Relaxed structures: Zr2Fe

Films of Zr2Fe with (101) faces were cut to different thicknesses. Each has the bulk's composition, and bare surfaces. The in-plane lattice was held at the bulk's, and all atoms relaxed.

The (101) surface of Zr2Fe (I4/mcm), 4.2 Å film, relaxed in r2SCAN:
6
Lattice="5.2572 -0.0116 0 -1.56 5.0204 0 0 0 15.6747" pbc="T T F"
Zr 1.938 3.711 6.53
Fe -0.958 4.475 7.04
Zr -0.516 1.816 7.122
Zr 2.059 0.914 8.553
Fe 0.94 3.275 8.635
Zr 3.302 4.028 9.144

The (101) surface of Zr2Fe (I4/mcm), 6.3 Å film, relaxed in r2SCAN:
9
Lattice="5.2572 -0.0116 0 -1.56 5.0204 0 0 0 17.7587" pbc="T T F"
Zr 1.927 3.792 6.553
Fe -0.945 4.361 6.944
Zr -0.465 1.863 7.1
Zr 2.132 0.993 8.572
Fe 0.794 3.339 8.879
Zr 3.415 3.915 9.186
Zr -0.246 1.701 10.659
Fe 2.283 1.978 10.815
Zr 0.893 4.556 11.205

The (101) surface of Zr2Fe (I4/mcm), 8.3 Å film, relaxed in r2SCAN:
12
Lattice="5.2572 -0.0116 0 -1.56 5.0204 0 0 0 19.8428" pbc="T T F"
Zr 2.019 3.718 6.486
Fe -0.902 4.355 6.932
Zr -0.458 1.835 7.108
Zr 2.139 0.863 8.535
Fe 0.906 3.204 8.724
Zr 3.375 3.831 9.188
Zr -0.29 1.629 10.655
Fe 2.18 2.256 11.119
Zr 0.947 4.597 11.308
Zr 3.544 3.625 12.735
Fe 3.987 1.105 12.911
Zr 1.067 1.742 13.357

The (101) surface of Zr2Fe (I4/mcm), 10.4 Å film, relaxed in r2SCAN:
15
Lattice="5.2572 -0.0116 0 -1.56 5.0204 0 0 0 21.9268" pbc="T T F"
Zr 1.935 3.769 6.503
Fe -0.892 4.361 6.907
Zr -0.487 1.864 7.075
Zr 2.13 0.936 8.544
Fe 0.874 3.225 8.749
Zr 3.399 3.877 9.15
Zr -0.284 1.675 10.642
Fe 2.286 2.113 10.963
Zr 1.064 4.548 11.285
Zr 3.643 3.696 12.776
Fe 3.764 1.091 13.178
Zr 1.207 1.618 13.383
Zr 1.305 4.411 14.852
Fe -1.447 4.771 15.02
Zr 3.972 2.266 15.424
